Sr4Ni6MoO16 (Fmm2)

The starting structure is that of Ca4Al6WO16 (I-43m), with Al replaced by Ni, Ca replaced by Sr, and W replaced by Mo.

VASP relaxed the atoms and the lattice in PBE+U, with PBE PAW potentials (O, Ni_pv, Sr_sv, Mo_pv), a 520 eV cutoff, Gaussian smearing of 0.05 eV, U = 6.2 eV on Ni d, U = 4.38 eV on Mo d and 3×3×3 k-points along the computed cell's own vectors. r2SCAN was run once at that geometry, with no U, from the same starting spins. The spins are collinear and spin–orbit coupling is left out, so no moment has an orbital part. An atom's moment is the part within a sphere round it, so the atoms' moments needn't add up to the cell's. In a test, such moments on V to Ni lay typically 0.2 to 0.4 μB from measured ordered moments. In a test, a search of spin orders like the one below ended with antiparallel spins for three in four known antiferromagnets, and with parallel ones for seven in eight ferromagnets.

Computing times, on virtual CPUs of a shared Intel Xeon server
Method | k-points | Work | Runs | Total CPU time
PBE+U (VASP) | 3×3×3 | 1 cell of 27 atoms, relaxed | 21 | 11 h
r2SCAN (VASP) | 3×3×3 | 1 cell of 27 atoms, fixed geometry | 1 | 1.9 h
A total includes any relaxation, mostly from another method's geometry, and further runs for band edges, spin states, other properties or references, whose cells and meshes can differ.

A machine-learned potential finds that the relaxed structure, once disturbed, distorts and gains about 8 meV per atom or more. The PBE+U formation energy is against the pure elements, each relaxed by the same method but with no U on Ni or Mo. It includes the fitted corrections of Wang et al. (2021) that the Materials Project uses: −0.687 eV for each O, −2.541 eV for each Ni and −3.202 eV for each Mo. In a test on known compounds, such values lay typically 0.05 eV per atom from measured enthalpies, and over 0.18 in one case of ten. It doesn't show whether the crystal is stable against other compounds.

The crystal is orthorhombic (Fmm2). Its 27-atom cell in JSON:
{"lattice_angstrom": [[-4.9098, 4.8992, 4.8992], [4.9098, -4.893, 4.893], [4.9098, 4.893, -4.893]], "species": ["O", "O", "O", "O", "O", "O", "O", "O", "O", "O", "O", "O", "O", "O", "O", "O", "Ni", "Ni", "Ni", "Ni", "Ni", "Ni", "Sr", "Sr", "Sr", "Sr", "Mo"], "fractional": [[0.6665, 0.3394, 0.3394], [0.6788, 0.6765, 0.3408], [0.6788, 0.3408, 0.6765], [0.6591, 0.998, 0.3233], [0.6591, 0.3233, 0.998], [0.3409, 0.6642, 0.3388], [0.3212, 0.9977, 0.662], [0.0, 0.6602, 0.3228], [0.0, 0.3228, 0.6602], [0.3212, 0.662, 0.9977], [0.3409, 0.3388, 0.6642], [0.7917, 0.7969, 0.7969], [0.0, 0.0042, 0.2125], [0.2083, 0.0052, 0.0052], [0.0, 0.2125, 0.0042], [0.3335, 0.6729, 0.6729], [0.5, 0.2469, 0.7469], [0.7501, 0.247, 0.4976], [0.7501, 0.4976, 0.247], [0.2499, 0.4969, 0.7475], [0.2499, 0.7475, 0.4969], [0.5, 0.7469, 0.2469], [0.0, 0.9968, 0.4922], [0.0, 0.4922, 0.9968], [0.5156, 0.5118, 0.5118], [0.4844, 0.9962, 0.9962], [0.0, 0.0047, 0.0047]]}

Spin moments in μB, in the same order of atoms:
PBE+U: 0.00 −0.29 0.29 −0.01 0.01 −0.01 0.29 0.00 0.00 −0.29 0.01 0.00 0.00 0.00 0.00 0.00 2.04 2.01 −2.01 −2.01 2.01 −2.04 0.00 0.00 0.00 0.00 0.00
r2SCAN: 0.00 −0.35 0.35 −0.02 0.02 −0.02 0.35 0.00 0.00 −0.35 0.02 0.00 0.00 0.00 0.00 0.00 1.81 1.73 −1.73 −1.73 1.73 −1.81 0.00 0.00 0.00 0.00 0.00

Net spin moment of the 27-atom cell: PBE+U gives 0.00 μB, r2SCAN gives 0.00 μB
Formation energy: PBE+U gives −1.767 eV/atom
Volume: PBE+U gives 17.44 Å³ per atom

In PBE+U the state given has antiparallel spins that cancel, and a gap at the computed k-points. Its spins started with sizes of 1 μB on Ni. The crystal was first relaxed from a start with parallel spins, and two other patterns of signs were then tried at that geometry. The lower lay 160 meV per atom of Ni below the first state, so it was relaxed in its turn and is the one given. The first had parallel spins, with a net moment of 18.00 μB for this cell. An order that wasn't tried may lie lower. The relaxation kept the symmetry of the atoms and their starting spins. Any distortions of under 0.02 Å were then averaged out. The crystal started in the space group I-43m and ended in Fmm2. That change may belong to this one state at 0 K, and need not be seen in a sample.